Relaxed structures: KAg2

In KAg2, one K atom in 12 was replaced by Rb, La or Hf. All runs used one cell of 36 atoms, in which the atoms and the lattice relaxed.

KAg2 (P63/mmc), relaxed in HSE12:
{"group": "P6_3/mmc", "cell": {"a": 5.902, "c": 10.11}, "sites": [["Ag", "2a", 0, 0, 0], ["Ag", "6h", 0.1643, 0.3286, 0.25], ["K", "4f", "1/3", "2/3", 0.5606]]}

KAg2 (P63/mmc), relaxed in HSE06:
{"group": "P6_3/mmc", "cell": {"a": 5.901, "c": 10.098}, "sites": [["Ag", "2a", 0, 0, 0], ["Ag", "6h", 0.1644, 0.3287, 0.75], ["K", "4f", "1/3", "2/3", 0.0607]]}

Rb substituting for K in KAg2 (P63/mmc), 1 in 12, relaxed in r2SCAN:
{"group": "P31m", "cell": {"a": 10.066, "c": 9.94}, "sites": [["Ag", "3c", 0, 0.5009, 0.7506], ["Ag", "3c", 0, 0.6631, 0.0004], ["Ag", "3c", 0, 0.6662, 0.5], ["Ag", "3c", 0, 0.8311, 0.2528], ["Ag", "6d", 0.1649, 0.6665, 0.2502], ["Ag", "6d", 0.166, 0.8294, 0.748], ["K", "1a", 0, 0, 0.5611], ["K", "2b", "1/3", "2/3", 0.5598], ["K", "2b", "1/3", "2/3", 0.9399], ["K", "3c", 0, 0.3328, 0.0612], ["K", "3c", 0, 0.3335, 0.4392], ["Rb", "1a", 0, 0, 0.9379]]}

Rb substituting for K in KAg2 (P63/mmc), 1 in 12, relaxed in PBEsol:
{"group": "P31m", "cell": {"a": 9.943, "c": 9.784}, "sites": [["Ag", "3c", 0, 0.501, 0.7505], ["Ag", "3c", 0, 0.6638, 0.0003], ["Ag", "3c", 0, 0.6662, 0.5], ["Ag", "3c", 0, 0.8313, 0.2521], ["Ag", "6d", 0.165, 0.6665, 0.2502], ["Ag", "6d", 0.1661, 0.83, 0.7484], ["K", "1a", 0, 0, 0.5612], ["K", "2b", "1/3", "2/3", 0.5604], ["K", "2b", "1/3", "2/3", 0.9395], ["K", "3c", 0, 0.3331, 0.0615], ["K", "3c", 0, 0.3334, 0.4388], ["Rb", "1a", 0, 0, 0.9374]]}

Rb substituting for K in KAg2 (P63/mmc), 1 in 12, relaxed in HSE12:
{"group": "P31m", "cell": {"a": 10.244, "c": 10.137}, "sites": [["Ag", "3c", 0, 0.5015, 0.7506], ["Ag", "3c", 0, 0.6633, 0.0004], ["Ag", "3c", 0, 0.6662, 0.5], ["Ag", "3c", 0, 0.8305, 0.2527], ["Ag", "6d", 0.1642, 0.6665, 0.2503], ["Ag", "6d", 0.1653, 0.8287, 0.748], ["K", "1a", 0, 0, 0.5605], ["K", "2b", "1/3", "2/3", 0.5596], ["K", "2b", "1/3", "2/3", 0.9399], ["K", "3c", 0, 0.3331, 0.0613], ["K", "3c", 0, 0.3335, 0.4393], ["Rb", "1a", 0, 0, 0.9377]]}

Rb substituting for K in KAg2 (P63/mmc), 1 in 12, relaxed in HSE06:
{"group": "P31m", "cell": {"a": 10.242, "c": 10.125}, "sites": [["Ag", "3c", 0, 0.5014, 0.7505], ["Ag", "3c", 0, 0.6632, 0.0004], ["Ag", "3c", 0, 0.6662, 0.5], ["Ag", "3c", 0, 0.8305, 0.2528], ["Ag", "6d", 0.1642, 0.6665, 0.2503], ["Ag", "6d", 0.1654, 0.8287, 0.748], ["K", "1a", 0, 0, 0.5606], ["K", "2b", "1/3", "2/3", 0.5597], ["K", "2b", "1/3", "2/3", 0.9398], ["K", "3c", 0, 0.3331, 0.0614], ["K", "3c", 0, 0.3335, 0.4393], ["Rb", "1a", 0, 0, 0.9377]]}

La substituting for K in KAg2 (P63/mmc), 1 in 12, relaxed in r2SCAN:
{"group": "P31m", "cell": {"a": 10.092, "c": 9.823}, "sites": [["Ag", "3c", 0, 0.5047, 0.7485], ["Ag", "3c", 0, 0.6669, 0.5], ["Ag", "3c", 0, 0.6772, 0.9993], ["Ag", "3c", 0, 0.8327, 0.2385], ["Ag", "6d", 0.1619, 0.8376, 0.7538], ["Ag", "6d", 0.1663, 0.6695, 0.2529], ["K", "1a", 0, 0, 0.5465], ["K", "2b", "1/3", "2/3", 0.5622], ["K", "2b", "1/3", "2/3", 0.9374], ["K", "3c", 0, 0.3326, 0.4402], ["K", "3c", 0, 0.3481, 0.0641], ["La", "1a", 0, 0, 0.9426]]}

La substituting for K in KAg2 (P63/mmc), 1 in 12, relaxed in PBEsol:
{"group": "P31m", "cell": {"a": 9.953, "c": 9.697}, "sites": [["Ag", "3c", 0, 0.5038, 0.7489], ["Ag", "3c", 0, 0.6671, 0.5001], ["Ag", "3c", 0, 0.677, 0.9994], ["Ag", "3c", 0, 0.8332, 0.2393], ["Ag", "6d", 0.1623, 0.8372, 0.7536], ["Ag", "6d", 0.1664, 0.6694, 0.2524], ["K", "1a", 0, 0, 0.5476], ["K", "2b", "1/3", "2/3", 0.5627], ["K", "2b", "1/3", "2/3", 0.9373], ["K", "3c", 0, 0.3328, 0.4396], ["K", "3c", 0, 0.3473, 0.0644], ["La", "1a", 0, 0, 0.9414]]}

La substituting for K in KAg2 (P63/mmc), 1 in 12, relaxed in HSE12:
{"group": "P31m", "cell": {"a": 10.266, "c": 10.008}, "sites": [["Ag", "3c", 0, 0.1671, 0.7636], ["Ag", "3c", 0, 0.3208, 0.0012], ["Ag", "3c", 0, 0.3335, 0.5002], ["Ag", "3c", 0, 0.494, 0.252], ["Ag", "6d", 0.1606, 0.3224, 0.2452], ["Ag", "6d", 0.1659, 0.4961, 0.7467], ["K", "1a", 0, 0, 0.4532], ["K", "2b", "1/3", "2/3", 0.0628], ["K", "2b", "1/3", "2/3", 0.4378], ["K", "3c", 0, 0.6515, 0.9358], ["K", "3c", 0, 0.6678, 0.5597], ["La", "1a", 0, 0, 0.0572]]}

La substituting for K in KAg2 (P63/mmc), 1 in 12, relaxed in HSE06:
{"group": "P31m", "cell": {"a": 10.261, "c": 9.998}, "sites": [["Ag", "3c", 0, 0.506, 0.7481], ["Ag", "3c", 0, 0.6665, 0.4998], ["Ag", "3c", 0, 0.6793, 0.9988], ["Ag", "3c", 0, 0.833, 0.2364], ["Ag", "6d", 0.1607, 0.8382, 0.7548], ["Ag", "6d", 0.1659, 0.6698, 0.2533], ["K", "1a", 0, 0, 0.5469], ["K", "2b", "1/3", "2/3", 0.5625], ["K", "2b", "1/3", "2/3", 0.9373], ["K", "3c", 0, 0.3323, 0.4402], ["K", "3c", 0, 0.3483, 0.0642], ["La", "1a", 0, 0, 0.9425]]}

Hf substituting for K in KAg2 (P63/mmc), 1 in 12, relaxed in r2SCAN:
{"group": "P31m", "cell": {"a": 10.021, "c": 9.771}, "sites": [["Ag", "3c", 0, 0.5056, 0.7479], ["Ag", "3c", 0, 0.6688, 0.4996], ["Ag", "3c", 0, 0.6901, 0.9974], ["Ag", "3c", 0, 0.8368, 0.2311], ["Ag", "6d", 0.158, 0.3179, 0.7583], ["Ag", "6d", 0.1661, 0.6698, 0.2522], ["Hf", "1a", 0, 0, 0.9533], ["K", "1a", 0, 0, 0.5526], ["K", "2b", "1/3", "2/3", 0.5641], ["K", "2b", "1/3", "2/3", 0.9364], ["K", "3c", 0, 0.3323, 0.4385], ["K", "3c", 0, 0.3488, 0.0622]]}

Hf substituting for K in KAg2 (P63/mmc), 1 in 12, relaxed in PBEsol:
{"group": "P31m", "cell": {"a": 9.883, "c": 9.652}, "sites": [["Ag", "3c", 0, 0.1634, 0.7675], ["Ag", "3c", 0, 0.3113, 0.0023], ["Ag", "3c", 0, 0.3311, 0.5002], ["Ag", "3c", 0, 0.4953, 0.2515], ["Ag", "6d", 0.1587, 0.8397, 0.2425], ["Ag", "6d", 0.1663, 0.4964, 0.748], ["Hf", "1a", 0, 0, 0.0503], ["K", "1a", 0, 0, 0.4485], ["K", "2b", "1/3", "2/3", 0.0634], ["K", "2b", "1/3", "2/3", 0.4354], ["K", "3c", 0, 0.6518, 0.9372], ["K", "3c", 0, 0.6674, 0.5616]]}

Hf substituting for K in KAg2 (P63/mmc), 1 in 12, relaxed in HSE12:
{"group": "P31m", "cell": {"a": 10.191, "c": 9.947}, "sites": [["Ag", "3c", 0, 0.5067, 0.7477], ["Ag", "3c", 0, 0.6678, 0.4994], ["Ag", "3c", 0, 0.6919, 0.997], ["Ag", "3c", 0, 0.8374, 0.2284], ["Ag", "6d", 0.1574, 0.3161, 0.7593], ["Ag", "6d", 0.1655, 0.6697, 0.2527], ["Hf", "1a", 0, 0, 0.9545], ["K", "1a", 0, 0, 0.5531], ["K", "2b", "1/3", "2/3", 0.5641], ["K", "2b", "1/3", "2/3", 0.9368], ["K", "3c", 0, 0.3315, 0.4382], ["K", "3c", 0, 0.3483, 0.0622]]}

Hf substituting for K in KAg2 (P63/mmc), 1 in 12, relaxed in HSE06:
{"group": "P31m", "cell": {"a": 10.185, "c": 9.942}, "sites": [["Ag", "3c", 0, 0.5067, 0.7478], ["Ag", "3c", 0, 0.6679, 0.4994], ["Ag", "3c", 0, 0.6922, 0.9969], ["Ag", "3c", 0, 0.8375, 0.2285], ["Ag", "6d", 0.1574, 0.3162, 0.7592], ["Ag", "6d", 0.1656, 0.6698, 0.2526], ["Hf", "1a", 0, 0, 0.954], ["K", "1a", 0, 0, 0.5529], ["K", "2b", "1/3", "2/3", 0.5643], ["K", "2b", "1/3", "2/3", 0.9369], ["K", "3c", 0, 0.3316, 0.4383], ["K", "3c", 0, 0.3483, 0.0623]]}
